Relaxed structures: Li4Ba2SrCaP4

A uniaxial stress strained Li4Ba2SrCaP4 along [100]. Positive strain is tensile. Indices refer to the conventional cell of the ordered crystal (C2/m). The atoms and the rest of the lattice relaxed, so that the only stress is the imposed one.

Li4Ba2SrCaP4 (C2/m), relaxed in HSE06 (VASP):
{"group": "C2/m", "cell": {"a": 17.944, "b": 4.412, "c": 7.651, "beta": 115.21}, "sites": [["Ba", "4i", 0.249, 0.5, 0.7469], ["Ca", "2d", 0, 0.5, 0.5], ["Li", "4i", 0.1043, 0, 0.4394], ["Li", "4i", 0.1063, 0.5, 0.9366], ["P", "4i", 0.1131, 0, 0.776], ["P", "4i", 0.115, 0.5, 0.2849], ["Sr", "2a", 0, 0, 0]]}

Li4Ba2SrCaP4 (C2/m), relaxed in PBEsol (GPAW):
{"group": "C2/m", "cell": {"a": 17.638, "b": 4.42, "c": 7.662, "beta": 115.72}, "sites": [["Ba", "4i", 0.249, 0.5, 0.7468], ["Ca", "2d", 0, 0.5, 0.5], ["Li", "4i", 0.1002, 0, 0.4359], ["Li", "4i", 0.1026, 0.5, 0.9327], ["P", "4i", 0.1116, 0, 0.7744], ["P", "4i", 0.1135, 0.5, 0.2838], ["Sr", "2a", 0, 0, 0]]}

Li4Ba2SrCaP4 (C2/m), relaxed in r2SCAN (VASP):
{"group": "C2/m", "cell": {"a": 17.999, "b": 4.419, "c": 7.665, "beta": 115.16}, "sites": [["Ba", "4i", 0.2489, 0, 0.247], ["Ca", "2a", 0, 0, 0], ["Li", "4i", 0.1043, 0.5, 0.939], ["Li", "4i", 0.1065, 0, 0.4372], ["P", "4i", 0.1126, 0.5, 0.2754], ["P", "4i", 0.1148, 0, 0.7847], ["Sr", "2d", 0, 0.5, 0.5]]}

Li4Ba2SrCaP4 (C2/m), -1.5% uniaxial strain along [100], relaxed in HSE06 (VASP):
{"group": "C2/m", "cell": {"a": 17.672, "b": 4.433, "c": 7.662, "beta": 115.12}, "sites": [["Ba", "4i", 0.2492, 0, 0.247], ["Ca", "2a", 0, 0, 0], ["Li", "4i", 0.1016, 0.5, 0.9373], ["Li", "4i", 0.1031, 0, 0.4322], ["P", "4i", 0.1126, 0.5, 0.2749], ["P", "4i", 0.1139, 0, 0.784], ["Sr", "2d", 0, 0.5, 0.5]]}

Li4Ba2SrCaP4 (C2/m), -1.5% uniaxial strain along [100], relaxed in PBEsol (GPAW):
{"group": "C2/m", "cell": {"a": 17.374, "b": 4.44, "c": 7.674, "beta": 115.66}, "sites": [["Ba", "4i", 0.249, 0, 0.2467], ["Ca", "2a", 0, 0, 0], ["Li", "4i", 0.0975, 0.5, 0.9332], ["Li", "4i", 0.1, 0, 0.4295], ["P", "4i", 0.1112, 0.5, 0.2732], ["P", "4i", 0.1125, 0, 0.7829], ["Sr", "2d", 0, 0.5, 0.5]]}

Li4Ba2SrCaP4 (C2/m), -1.5% uniaxial strain along [100], relaxed in r2SCAN (VASP):
{"group": "C2/m", "cell": {"a": 17.736, "b": 4.441, "c": 7.68, "beta": 115.18}, "sites": [["Ba", "4i", 0.2492, 0.5, 0.7469], ["Ca", "2d", 0, 0.5, 0.5], ["Li", "4i", 0.1005, 0, 0.4366], ["Li", "4i", 0.1025, 0.5, 0.9318], ["P", "4i", 0.1119, 0, 0.7742], ["P", "4i", 0.1134, 0.5, 0.2838], ["Sr", "2a", 0, 0, 0]]}

Li4Ba2SrCaP4 (C2/m), -0.75% uniaxial strain along [100], relaxed in HSE06 (VASP):
{"group": "C2/m", "cell": {"a": 17.807, "b": 4.422, "c": 7.653, "beta": 115.12}, "sites": [["Ba", "4i", 0.249, 0.5, 0.7467], ["Ca", "2d", 0, 0.5, 0.5], ["Li", "4i", 0.1031, 0, 0.4387], ["Li", "4i", 0.1054, 0.5, 0.9354], ["P", "4i", 0.1129, 0, 0.7756], ["P", "4i", 0.1146, 0.5, 0.2846], ["Sr", "2a", 0, 0, 0]]}

Li4Ba2SrCaP4 (C2/m), -0.75% uniaxial strain along [100], relaxed in PBEsol (GPAW):
{"group": "C2/m", "cell": {"a": 17.506, "b": 4.43, "c": 7.668, "beta": 115.69}, "sites": [["Ba", "4i", 0.249, 0.5, 0.7468], ["Ca", "2d", 0, 0.5, 0.5], ["Li", "4i", 0.0989, 0, 0.4346], ["Li", "4i", 0.1014, 0.5, 0.9311], ["P", "4i", 0.1114, 0, 0.7738], ["P", "4i", 0.113, 0.5, 0.2834], ["Sr", "2a", 0, 0, 0]]}

Li4Ba2SrCaP4 (C2/m), -0.75% uniaxial strain along [100], relaxed in r2SCAN (VASP):
{"group": "C2/m", "cell": {"a": 17.871, "b": 4.43, "c": 7.665, "beta": 115.08}, "sites": [["Ba", "4i", 0.2489, 0, 0.2466], ["Ca", "2a", 0, 0, 0], ["Li", "4i", 0.1032, 0.5, 0.9386], ["Li", "4i", 0.1061, 0, 0.4373], ["P", "4i", 0.1126, 0.5, 0.2754], ["P", "4i", 0.1144, 0, 0.7847], ["Sr", "2d", 0, 0.5, 0.5]]}

Li4Ba2SrCaP4 (C2/m), +0.75% uniaxial strain along [100], relaxed in HSE06 (VASP):
{"group": "C2/m", "cell": {"a": 18.009, "b": 4.403, "c": 7.65, "beta": 114.86}, "sites": [["Ba", "4i", 0.249, 0.5, 0.7513], ["Ca", "2d", 0, 0.5, 0.5], ["Li", "4i", 0.1048, 0, 0.7693], ["Li", "4i", 0.1072, 0.5, 0.2768], ["P", "4i", 0.1132, 0, 0.4499], ["P", "4i", 0.1154, 0.5, 0.9455], ["Sr", "2a", 0, 0, 0]]}

Li4Ba2SrCaP4 (C2/m), +0.75% uniaxial strain along [100], relaxed in PBEsol (GPAW):
{"group": "C2/m", "cell": {"a": 17.712, "b": 4.41, "c": 7.659, "beta": 115.38}, "sites": [["Ba", "4i", 0.249, 0.5, 0.7511], ["Ca", "2d", 0, 0.5, 0.5], ["Li", "4i", 0.1013, 0, 0.7656], ["Li", "4i", 0.1037, 0.5, 0.2735], ["P", "4i", 0.1118, 0, 0.4488], ["P", "4i", 0.114, 0.5, 0.9438], ["Sr", "2a", 0, 0, 0]]}

Li4Ba2SrCaP4 (C2/m), +0.75% uniaxial strain along [100], relaxed in r2SCAN (VASP):
{"group": "C2/m", "cell": {"a": 18.072, "b": 4.408, "c": 7.666, "beta": 114.81}, "sites": [["Ba", "4i", 0.2489, 0.5, 0.7513], ["Ca", "2d", 0, 0.5, 0.5], ["Li", "4i", 0.1043, 0, 0.7703], ["Li", "4i", 0.1075, 0.5, 0.2775], ["P", "4i", 0.1126, 0, 0.45], ["P", "4i", 0.1152, 0.5, 0.9458], ["Sr", "2a", 0, 0, 0]]}

Li4Ba2SrCaP4 (C2/m), +1.5% uniaxial strain along [100], relaxed in HSE06 (VASP):
{"group": "C2/m", "cell": {"a": 18.065, "b": 4.394, "c": 7.651, "beta": 114.45}, "sites": [["Ba", "4i", 0.2491, 0.5, 0.7512], ["Ca", "2d", 0, 0.5, 0.5], ["Li", "4i", 0.1054, 0, 0.7702], ["Li", "4i", 0.1076, 0.5, 0.2775], ["P", "4i", 0.1132, 0, 0.45], ["P", "4i", 0.1157, 0.5, 0.9462], ["Sr", "2a", 0, 0, 0]]}

Li4Ba2SrCaP4 (C2/m), +1.5% uniaxial strain along [100], relaxed in PBEsol (GPAW):
{"group": "C2/m", "cell": {"a": 17.778, "b": 4.4, "c": 7.655, "beta": 114.99}, "sites": [["Ba", "4i", 0.249, 0.5, 0.751], ["Ca", "2d", 0, 0.5, 0.5], ["Li", "4i", 0.1024, 0, 0.7666], ["Li", "4i", 0.1046, 0.5, 0.2742], ["P", "4i", 0.1119, 0, 0.4487], ["P", "4i", 0.1145, 0.5, 0.9444], ["Sr", "2a", 0, 0, 0]]}

Li4Ba2SrCaP4 (C2/m), +1.5% uniaxial strain along [100], relaxed in r2SCAN (VASP):
{"group": "C2/m", "cell": {"a": 18.127, "b": 4.4, "c": 7.666, "beta": 114.4}, "sites": [["Ba", "4i", 0.2491, 0.5, 0.7515], ["Ca", "2d", 0, 0.5, 0.5], ["Li", "4i", 0.1051, 0, 0.7696], ["Li", "4i", 0.1081, 0.5, 0.2783], ["P", "4i", 0.1127, 0, 0.4496], ["P", "4i", 0.1155, 0.5, 0.9459], ["Sr", "2a", 0, 0, 0]]}

Li4Ba2SrCaP4 (C2/m), +1.5% uniaxial strain along [100], other dimensions held, relaxed in HSE06 (VASP):
{"group": "C2/m", "cell": {"a": 18.054, "b": 4.413, "c": 7.673, "beta": 114.5}, "sites": [["Ba", "4i", 0.249, 0.5, 0.7512], ["Ca", "2d", 0, 0.5, 0.5], ["Li", "4i", 0.1052, 0, 0.7697], ["Li", "4i", 0.1074, 0.5, 0.277], ["P", "4i", 0.1132, 0, 0.4498], ["P", "4i", 0.1156, 0.5, 0.9458], ["Sr", "2a", 0, 0, 0]]}

Li4Ba2SrCaP4 (C2/m), +1.5% uniaxial strain along [100], other dimensions held, relaxed in PBEsol (GPAW):
{"group": "C2/m", "cell": {"a": 17.748, "b": 4.42, "c": 7.684, "beta": 115.02}, "sites": [["Ba", "4i", 0.249, 0.5, 0.751], ["Ca", "2d", 0, 0.5, 0.5], ["Li", "4i", 0.1018, 0, 0.7658], ["Li", "4i", 0.1041, 0.5, 0.2736], ["P", "4i", 0.1118, 0, 0.4484], ["P", "4i", 0.1142, 0.5, 0.9439], ["Sr", "2a", 0, 0, 0]]}

Li4Ba2SrCaP4 (C2/m), +1.5% uniaxial strain along [100], other dimensions held, relaxed in r2SCAN (VASP):
{"group": "C2/m", "cell": {"a": 18.126, "b": 4.418, "c": 7.686, "beta": 114.47}, "sites": [["Ba", "4i", 0.249, 0.5, 0.7513], ["Ca", "2d", 0, 0.5, 0.5], ["Li", "4i", 0.1049, 0, 0.7696], ["Li", "4i", 0.1077, 0.5, 0.2773], ["P", "4i", 0.1126, 0, 0.4494], ["P", "4i", 0.1154, 0.5, 0.9456], ["Sr", "2a", 0, 0, 0]]}
